Relaxed structures: SnGe6Si

One point defect at a time was put into SnGe6Si: Ge-on-Si antisite; Ge vacancy (site 2 of 6); Sn vacancy. The perfect cell has 32 atoms. Its lattice was held, and the atoms relaxed.

SnGe6Si (P3m1), relaxed in PBEsol (GPAW):
{"group": "P3m1", "cell": {"a": 4.067, "c": 13.358}, "sites": [["Ge", "1a", 0, 0, 0.0828], ["Ge", "1a", 0, 0, 0.4112], ["Ge", "1a", 0, 0, 0.5956], ["Ge", "1a", 0, 0, 0.8998], ["Ge", "1c", "2/3", "1/3", 0.6544], ["Ge", "1c", "2/3", "1/3", 0.8404], ["Si", "1b", "1/3", "2/3", 0.3554], ["Sn", "1b", "1/3", "2/3", 0.1605]]}

A neutral Ge-on-Si antisite in SnGe6Si (P3m1), 32-atom cell, relaxed in PBEsol (GPAW):
{"group": "P3m1", "cell": {"a": 8.135, "c": 13.358}, "sites": [["Ge", "1a", 0, 0, 0.3552], ["Ge", "1b", "1/3", "2/3", 0.0828], ["Ge", "1b", "1/3", "2/3", 0.4113], ["Ge", "1b", "1/3", "2/3", 0.5958], ["Ge", "1b", "1/3", "2/3", 0.8998], ["Ge", "1c", "2/3", "1/3", 0.6551], ["Ge", "1c", "2/3", "1/3", 0.8403], ["Ge", "3d", 0.1667, 0.3333, 0.8403], ["Ge", "3d", 0.1667, 0.3333, 0.6543], ["Ge", "3d", 0.3337, 0.1668, 0.8995], ["Ge", "3d", 0.334, 0.167, 0.5961], ["Ge", "3d", 0.3343, 0.1672, 0.0821], ["Ge", "3d", 0.3377, 0.1688, 0.412], ["Si", "3d", 0.5003, 0.0005, 0.3556], ["Sn", "1a", 0, 0, 0.1578], ["Sn", "3d", 0.5001, 0.0002, 0.1608]]}

A neutral Ge vacancy (site 2 of 6) in SnGe6Si (P3m1), 32-atom cell, relaxed in PBEsol (GPAW):
{"group": "P3m1", "cell": {"a": 8.135, "c": 13.358}, "sites": [["Ge", "1a", 0, 0, 0.0827], ["Ge", "1a", 0, 0, 0.4384], ["Ge", "1a", 0, 0, 0.8994], ["Ge", "1b", "1/3", "2/3", 0.6496], ["Ge", "1b", "1/3", "2/3", 0.8365], ["Ge", "3d", 0.0002, 0.5001, 0.8969], ["Ge", "3d", 0.0013, 0.5006, 0.4125], ["Ge", "3d", 0.0018, 0.5009, 0.0826], ["Ge", "3d", 0.3035, 0.1517, 0.6438], ["Ge", "3d", 0.331, 0.1655, 0.8329], ["Ge", "3d", 0.5028, 0.0056, 0.5973], ["Si", "1c", "2/3", "1/3", 0.3565], ["Si", "3d", 0.1636, 0.3272, 0.3628], ["Sn", "1c", "2/3", "1/3", 0.1606], ["Sn", "3d", 0.1653, 0.3307, 0.1648]]}

A neutral Sn vacancy in SnGe6Si (P3m1), 32-atom cell, relaxed in PBEsol (GPAW):
{"group": "P3m1", "cell": {"a": 8.135, "c": 13.358}, "sites": [["Ge", "1b", "1/3", "2/3", 0.0839], ["Ge", "1b", "1/3", "2/3", 0.4055], ["Ge", "1b", "1/3", "2/3", 0.5916], ["Ge", "1b", "1/3", "2/3", 0.9004], ["Ge", "1c", "2/3", "1/3", 0.6594], ["Ge", "1c", "2/3", "1/3", 0.8521], ["Ge", "3d", 0.1643, 0.3286, 0.8411], ["Ge", "3d", 0.1659, 0.3319, 0.6542], ["Ge", "3d", 0.2454, 0.1227, 0.0978], ["Ge", "3d", 0.3284, 0.1642, 0.9127], ["Ge", "3d", 0.3298, 0.1649, 0.4042], ["Ge", "3d", 0.3338, 0.1669, 0.5919], ["Si", "1a", 0, 0, 0.3401], ["Si", "3d", 0.5004, 0.0008, 0.3488], ["Sn", "3d", 0.5093, 0.0185, 0.1515]]}
